Relaxed structures: Hf3ZrS6Se2

One point defect at a time was put into Hf3ZrS6Se2: Hf vacancy (site 3 of 3); S interstitial. The perfect cell has 24 atoms. Its lattice was held, and the atoms relaxed.

Hf3ZrS6Se2 (Pm), relaxed in r2SCAN+D3(BJ):
{"group": "Pm", "cell": {"a": 6.351, "b": 3.67, "c": 11.939, "beta": 90.52}, "sites": [["Hf", "1a", 0.0017, 0, 0.9937], ["Hf", "1b", 0.4933, 0.5, 0.5058], ["Hf", "1b", 0.506, 0.5, 0.9939], ["S", "1a", 0.3307, 0, 0.3862], ["S", "1a", 0.3339, 0, 0.8763], ["S", "1a", 0.6631, 0, 0.6244], ["S", "1a", 0.6718, 0, 0.1128], ["S", "1b", 0.1667, 0.5, 0.6257], ["S", "1b", 0.8368, 0.5, 0.8756], ["Se", "1b", 0.1737, 0.5, 0.1286], ["Se", "1b", 0.8246, 0.5, 0.3702], ["Zr", "1a", 0.9977, 0, 0.5068]]}

Hf3ZrS6Se2 (Pm), relaxed in rVV10:
{"group": "Pm", "cell": {"a": 6.416, "b": 3.708, "c": 11.903, "beta": 90.58}, "sites": [["Hf", "1a", 0.0021, 0, 0.9932], ["Hf", "1b", 0.4928, 0.5, 0.5059], ["Hf", "1b", 0.5064, 0.5, 0.9937], ["S", "1a", 0.3299, 0, 0.3846], ["S", "1a", 0.334, 0, 0.8742], ["S", "1a", 0.6634, 0, 0.6263], ["S", "1a", 0.6724, 0, 0.1145], ["S", "1b", 0.1662, 0.5, 0.6277], ["S", "1b", 0.837, 0.5, 0.8735], ["Se", "1b", 0.1745, 0.5, 0.1317], ["Se", "1b", 0.8243, 0.5, 0.3674], ["Zr", "1a", 0.9971, 0, 0.5073]]}

A neutral Hf vacancy (site 3 of 3) in Hf3ZrS6Se2 (Pm), 24-atom cell, relaxed in r2SCAN+D3(BJ):
23
Lattice="-6.3514 3.6698 -0.0287 6.3514 3.6698 0.0287 -0.0538 -3.6698 -11.9388" pbc="T T T"
S -4.306 0.007 -10.653
S 2.046 -0.007 -10.624
Se -1.113 -1.835 -10.458
Se -1.129 1.835 -10.472
Se 0.864 1.835 -7.559
S -2.135 -0.076 -7.504
S -2.135 3.745 -7.504
Hf 3.175 1.835 -6.232
Se -4.122 1.835 -6.032
Zr -0.294 0.102 -5.855
Zr -0.294 3.567 -5.855
S 1.95 -0.093 -4.605
S 1.95 3.763 -4.605
S 5.034 1.835 -4.52
S -1.076 1.835 -4.406
S 1.059 1.835 -1.55
S -2.119 3.663 -1.528
S 4.233 3.676 -1.499
S 1.057 5.505 -1.528
Hf 0.005 -0.002 -0.137
Hf -3.194 1.835 -0.112
Hf 3.156 1.835 -0.101
Hf 0.005 3.672 -0.137

A neutral Hf vacancy (site 3 of 3) in Hf3ZrS6Se2 (Pm), 24-atom cell, relaxed in rVV10:
23
Lattice="-6.4159 3.7078 -0.032 6.4159 3.7078 0.032 -0.0605 -3.7078 -11.9031" pbc="T T T"
S -4.362 0.009 -10.603
S 2.054 -0.009 -10.571
Se -1.133 -1.854 -10.391
Se -1.154 1.854 -10.412
Se 0.869 1.854 -7.577
S -2.175 -0.065 -7.499
S -2.175 3.772 -7.499
Hf 3.201 1.854 -6.205
Se -4.107 1.854 -6.016
Zr -0.288 0.107 -5.836
Zr -0.288 3.601 -5.836
S 1.96 -0.068 -4.559
S 1.96 3.776 -4.559
S 5.102 1.854 -4.491
S -1.086 1.854 -4.376
S 1.066 1.854 -1.577
S -2.145 3.7 -1.55
S 4.271 3.716 -1.518
S 1.066 5.562 -1.549
Hf 0 -0.002 -0.147
Hf -3.23 1.854 -0.113
Hf 3.182 1.854 -0.103
Hf 0 3.71 -0.147

A neutral S interstitial in Hf3ZrS6Se2 (Pm), 24-atom cell, relaxed in r2SCAN+D3(BJ):
25
Lattice="-6.3514 3.6698 -0.0287 6.3514 3.6698 0.0287 -0.0538 -3.6698 -11.9388" pbc="T T T"
Hf -3.139 -1.76 -11.889
Hf 3.205 -1.766 -11.917
Hf -6.285 0.077 -11.928
Hf 0.063 0.065 -11.935
S -4.186 0.088 -10.494
S 2.155 0.051 -10.49
Se -1.009 -1.752 -10.31
Se -1.033 1.894 -10.34
Se 0.949 1.495 -7.609
Se -5.362 1.719 -7.58
S -2.145 3.524 -7.46
S -2.09 -0.19 -7.401
Hf 3.025 1.645 -6.153
Hf -3.188 1.658 -6.052
Zr -0.006 3.36 -6.134
Zr -0.145 -0.361 -5.651
S 2.099 3.48 -4.665
S -1.149 1.736 -4.558
S -4.177 3.516 -4.612
S 4.433 2.237 -4.103
S -0.118 4.918 -4.11
S 1.156 1.9 -1.408
S -2.01 3.726 -1.388
S 4.352 3.768 -1.316
S 1.183 5.592 -1.337

A neutral S interstitial in Hf3ZrS6Se2 (Pm), 24-atom cell, relaxed in rVV10:
25
Lattice="-6.4159 3.7078 -0.032 6.4159 3.7078 0.032 -0.0605 -3.7078 -11.9031" pbc="T T T"
Hf -3.181 -1.783 -11.853
Hf -6.358 0.074 -11.903
S 2.166 0.042 -10.443
S -4.239 0.087 -10.444
Se -1.057 1.907 -10.285
Se -1.027 -1.772 -10.248
Se 0.964 1.519 -7.627
Se -5.411 1.744 -7.588
S -2.163 3.562 -7.456
S -2.11 -0.182 -7.398
Hf 3.058 1.666 -6.142
Zr -0.002 3.393 -6.121
Hf -3.219 1.68 -6.019
Zr -0.149 -0.363 -5.625
S 2.115 3.518 -4.624
S -4.224 3.561 -4.574
S -1.153 1.76 -4.517
S 4.468 2.268 -4.062
S -0.124 4.97 -4.077
S 1.164 1.914 -1.437
S -2.036 3.755 -1.412
S 1.196 5.648 -1.352
S 4.394 3.808 -1.328
Hf 3.287 1.916 0.015
Hf 0.114 3.766 -0.011
